Crystal record: Co5Ni4Cu3 (Cm)

The starting structure is that of Co (P6_3/mmc), with 1/3 of the Co replaced by Ni and 1/4 of the Co replaced by Cu in one ordered arrangement.

We optimised the atoms and lattice with plane-wave PBEsol, keeping the symmetry. For comparison we relaxed it with the machine-learned potential MACE-MPA-0 and r2SCAN.

Computing times, on virtual CPUs of a shared AMD EPYC server
Method | k-points | One run
PBEsol | 13×13×13 | 7.8 min on 16 CPUs
r2SCAN | 13×13×13 | 2.4 min on 16 CPUs
MACE-MPA-0 | n/a | under 1 s on 1 CPU
One run is the wall time to compute the 12-atom cell from scratch, at fixed geometry with those k-points, plus any analysis of its bands, orbitals and charges, which differs between methods.

Bulk Co5Ni4Cu3 was computed with parallel spins. At its relaxed geometry under PBEsol, one antiparallel start ends about 135 meV per magnetic atom higher, and no other order was tried.

The crystal is monoclinic (Cm). Its primitive cell in fractional coordinates:
a, b, c = 2.458, 4.747, 11.474 Å; α, β, γ = 81.01°, 96.15°, 105.01°
Co 0.8047 0.677 0.9324
Co 0.5332 0.6635 0.403
Co 0.1366 0.0076 0.2655
Co 0.1907 0.8166 0.5648
Co 0.5298 0.1542 0.9055
Ni 0.1937 0.3203 0.067
Ni 0.4753 0.8546 0.0959
Ni 0.8058 0.1827 0.429
Ni 0.1394 0.5113 0.7676
Cu 0.8599 0.4851 0.2347
Cu 0.8592 0.9812 0.7371
Cu 0.4717 0.3458 0.5975

At 0 K, MACE-MPA-0 finds no imaginary vibration at the zone centre. In PBEsol it is unstable against its elements.

Property | Method and value
Formation energy (eV/atom) | PBEsol gives 0.067, MACE-MPA-0 gives 0.063, r2SCAN gives 0.067
Spin moment per atom (μB) | PBEsol gives 0.86, r2SCAN gives 1.01
Volume per atom (Å³) | PBEsol gives 10.62, MACE-MPA-0 gives 11.19, r2SCAN gives 10.86
Bulk modulus (GPa) | MACE-MPA-0 gives 176

It has no band gap in PBEsol, and the states at the Fermi level are mainly Co d and Ni d.